Relaxed structures: MgWS4

Biaxial strain was applied to MgWS4 in the (100) plane. Positive strain is tensile. The atoms and the rest of the lattice relaxed, so that the only stress is the imposed one.

MgWS4 (P2/c), relaxed in BLYP (SIESTA):
{"group": "P2/c", "cell": {"a": 5.821, "b": 7.372, "c": 6.135, "beta": 91.26}, "sites": [["Mg", "2e", 0, 0.1847, 0.75], ["S", "4g", 0.2425, 0.1249, 0.1067], ["S", "4g", 0.2792, 0.404, 0.5612], ["W", "2f", 0.5, 0.324, 0.25]]}

MgWS4 (P2/c), -1.5% biaxial strain in the (100) plane, relaxed in r2SCAN (our DFT code):
{"group": "P2/c", "cell": {"a": 5.806, "b": 7.063, "c": 5.919, "beta": 90.89}, "sites": [["Mg", "2e", 0, 0.1808, 0.75], ["S", "4g", 0.2416, 0.12, 0.1064], ["S", "4g", 0.2817, 0.4028, 0.5672], ["W", "2f", 0.5, 0.3212, 0.25]]}

MgWS4 (P2/c), -1.5% biaxial strain in the (100) plane, relaxed in PBEsol (our DFT code):
{"group": "P2/c", "cell": {"a": 5.757, "b": 7.04, "c": 5.865, "beta": 90.92}, "sites": [["Mg", "2e", 0, 0.1836, 0.75], ["S", "4g", 0.2385, 0.1169, 0.1094], ["S", "4g", 0.281, 0.4069, 0.5676], ["W", "2f", 0.5, 0.3204, 0.25]]}

MgWS4 (P2/c), -1.5% biaxial strain in the (100) plane, relaxed in HSE06 (our DFT code):
{"group": "P2/c", "cell": {"a": 5.823, "b": 7.043, "c": 5.891, "beta": 91.32}, "sites": [["Mg", "2e", 0, 0.1887, 0.75], ["S", "4g", 0.2407, 0.1193, 0.1086], ["S", "4g", 0.2842, 0.4051, 0.5654], ["W", "2f", 0.5, 0.3193, 0.25]]}

MgWS4 (P2/c), -1.5% biaxial strain in the (100) plane, relaxed in BLYP (SIESTA):
{"group": "P2/c", "cell": {"a": 5.909, "b": 7.263, "c": 6.042, "beta": 91.44}, "sites": [["Mg", "2e", 0, 0.1866, 0.75], ["S", "4g", 0.243, 0.1214, 0.1065], ["S", "4g", 0.2813, 0.4039, 0.5626], ["W", "2f", 0.5, 0.3215, 0.25]]}

MgWS4 (P2/c), -3% biaxial strain in the (100) plane, relaxed in r2SCAN (our DFT code):
{"group": "P2/c", "cell": {"a": 5.905, "b": 6.956, "c": 5.829, "beta": 91.1}, "sites": [["Mg", "2e", 0, 0.1845, 0.75], ["S", "4g", 0.2416, 0.1166, 0.1064], ["S", "4g", 0.2842, 0.4027, 0.5683], ["W", "2f", 0.5, 0.3178, 0.25]]}

MgWS4 (P2/c), -3% biaxial strain in the (100) plane, relaxed in PBEsol (our DFT code):
{"group": "P2/c", "cell": {"a": 5.869, "b": 6.933, "c": 5.776, "beta": 91.32}, "sites": [["Mg", "2e", 0, 0.1895, 0.75], ["S", "4g", 0.2388, 0.1127, 0.1093], ["S", "4g", 0.2845, 0.4068, 0.5681], ["W", "2f", 0.5, 0.3161, 0.25]]}

MgWS4 (P2/c), -3% biaxial strain in the (100) plane, relaxed in HSE06 (our DFT code):
{"group": "P2/c", "cell": {"a": 5.919, "b": 6.936, "c": 5.801, "beta": 91.59}, "sites": [["Mg", "2e", 0, 0.1927, 0.75], ["S", "4g", 0.2407, 0.1156, 0.1085], ["S", "4g", 0.2866, 0.4051, 0.5664], ["W", "2f", 0.5, 0.3158, 0.25]]}

MgWS4 (P2/c), -3% biaxial strain in the (100) plane, relaxed in BLYP (SIESTA):
{"group": "P2/c", "cell": {"a": 6.009, "b": 7.153, "c": 5.951, "beta": 91.76}, "sites": [["Mg", "2e", 0, 0.1911, 0.75], ["S", "4g", 0.2432, 0.1177, 0.1062], ["S", "4g", 0.2839, 0.4039, 0.5635], ["W", "2f", 0.5, 0.3182, 0.25]]}

MgWS4 (P2/c), -4.5% biaxial strain in the (100) plane, relaxed in r2SCAN (our DFT code):
{"group": "P2/c", "cell": {"a": 6.006, "b": 6.848, "c": 5.738, "beta": 91.35}, "sites": [["Mg", "2e", 0, 0.1891, 0.75], ["S", "4g", 0.2415, 0.1132, 0.1063], ["S", "4g", 0.2868, 0.4026, 0.5694], ["W", "2f", 0.5, 0.3142, 0.25]]}

MgWS4 (P2/c), -4.5% biaxial strain in the (100) plane, relaxed in PBEsol (our DFT code):
{"group": "P2/c", "cell": {"a": 5.979, "b": 6.826, "c": 5.686, "beta": 91.73}, "sites": [["Mg", "2e", 0, 0.1958, 0.75], ["S", "4g", 0.239, 0.1084, 0.1091], ["S", "4g", 0.2876, 0.4069, 0.5685], ["W", "2f", 0.5, 0.3117, 0.25]]}

MgWS4 (P2/c), -4.5% biaxial strain in the (100) plane, relaxed in LDA (VASP):
{"group": "P2/c", "cell": {"a": 5.904, "b": 6.808, "c": 5.645, "beta": 91.26}, "sites": [["Mg", "2e", 0, 0.1927, 0.75], ["S", "4g", 0.2376, 0.1077, 0.1086], ["S", "4g", 0.285, 0.4078, 0.5705], ["W", "2f", 0.5, 0.3115, 0.25]]}

MgWS4 (P2/c), -4.5% biaxial strain in the (100) plane, relaxed in HSE06 (our DFT code):
{"group": "P2/c", "cell": {"a": 6.017, "b": 6.829, "c": 5.712, "beta": 91.89}, "sites": [["Mg", "2e", 0, 0.1977, 0.75], ["S", "4g", 0.2406, 0.112, 0.1084], ["S", "4g", 0.2891, 0.4052, 0.5672], ["W", "2f", 0.5, 0.3121, 0.25]]}

MgWS4 (P2/c), -4.5% biaxial strain in the (100) plane, relaxed in BLYP (SIESTA):
{"group": "P2/c", "cell": {"a": 6.111, "b": 7.042, "c": 5.859, "beta": 92.04}, "sites": [["Mg", "2e", 0, 0.1954, 0.75], ["S", "4g", 0.2434, 0.114, 0.1058], ["S", "4g", 0.2864, 0.4037, 0.5645], ["W", "2f", 0.5, 0.3148, 0.25]]}

MgWS4 (P2/c), -4.5% biaxial strain in the (100) plane, other dimensions held, relaxed in r2SCAN (our DFT code):
{"group": "P2/c", "cell": {"a": 5.713, "b": 6.848, "c": 5.739, "beta": 90.69}, "sites": [["Mg", "2e", 0, 0.1803, 0.75], ["S", "4g", 0.2411, 0.1112, 0.1034], ["S", "4g", 0.2749, 0.4054, 0.5689], ["W", "2f", 0.5, 0.3177, 0.25]]}

MgWS4 (P2/c), -4.5% biaxial strain in the (100) plane, other dimensions held, relaxed in PBEsol (our DFT code):
{"group": "P2/c", "cell": {"a": 5.642, "b": 6.826, "c": 5.686, "beta": 90.6}, "sites": [["Mg", "2e", 0, 0.1849, 0.75], ["S", "4g", 0.2386, 0.1064, 0.1053], ["S", "4g", 0.2725, 0.4116, 0.5679], ["W", "2f", 0.5, 0.3156, 0.25]]}

MgWS4 (P2/c), -4.5% biaxial strain in the (100) plane, other dimensions held, relaxed in HSE06 (our DFT code):
{"group": "P2/c", "cell": {"a": 5.734, "b": 6.829, "c": 5.712, "beta": 91.13}, "sites": [["Mg", "2e", 0, 0.1883, 0.75], ["S", "4g", 0.2393, 0.1095, 0.1066], ["S", "4g", 0.2781, 0.408, 0.567], ["W", "2f", 0.5, 0.3147, 0.25]]}

MgWS4 (P2/c), -4.5% biaxial strain in the (100) plane, other dimensions held, relaxed in BLYP (SIESTA):
{"group": "P2/c", "cell": {"a": 5.822, "b": 7.042, "c": 5.859, "beta": 91.25}, "sites": [["Mg", "2e", 0, 0.1843, 0.75], ["S", "4g", 0.2429, 0.1121, 0.1038], ["S", "4g", 0.2748, 0.4064, 0.5647], ["W", "2f", 0.5, 0.3183, 0.25]]}
